Computed properties of HfTiO2 (P321)

The starting structure is that of TiO (P-62m), with 1/2 of the Ti replaced by Hf in one ordered arrangement.

How was it computed?
We optimised the atoms and lattice with plane-wave PBEsol in VASP, keeping the symmetry. We then ran LAK (VASP) on the result. For comparison we relaxed it with the machine-learned potential CHGNet 0.3.0.

Computing times, on virtual CPUs of a shared server
Method | k-points | One run
PBEsol (VASP) | 8×8×6 | 4.2 min on 2 CPUs
LAK (VASP) | 8×8×6 | 3.1 min on 8 CPUs
CHGNet 0.3.0 | n/a | under 1 s on 1 CPU
One run is the wall time to compute the 12-atom cell from scratch, at fixed geometry with those k-points, plus any analysis of its bands, orbitals and charges, which differs between methods.

The density of states is a broadened average over interpolated bands, and can be 20% or more from the value at the Fermi level itself.

What does the calculation predict?
Formation energy (eV/atom): PBEsol gives −2.746
Volume per atom (Å³): PBEsol gives 11.18, CHGNet 0.3.0 gives 11.85
Density of states within 0.4 eV of E_F (states/eV per atom): PBEsol gives 0.14, LAK gives 0.08

It has no band gap in PBEsol, and the states at the Fermi level are mainly Ti d.

What is known of its stability?
At 0 K, CHGNet 0.3.0 finds it unstable, with imaginary vibration at the zone centre (down to 98i cm⁻¹).

Where are the atoms?
data_HfTiO2
_symmetry_space_group_name_H-M 'P321'
_symmetry_Int_Tables_number 150
_cell_length_a 5.088
_cell_length_b 5.088
_cell_length_c 5.984
_cell_angle_alpha 90
_cell_angle_beta 90
_cell_angle_gamma 120
loop_
_atom_site_label
_atom_site_fract_x
_atom_site_fract_y
_atom_site_fract_z
O1 0 0.3952 0
O2 0 0.4071 0.5
Ti1 0.6667 0.3333 0.247
Ti2 0 0 0
Hf1 0.3333 0.6667 0.246
Hf2 0 0 0.5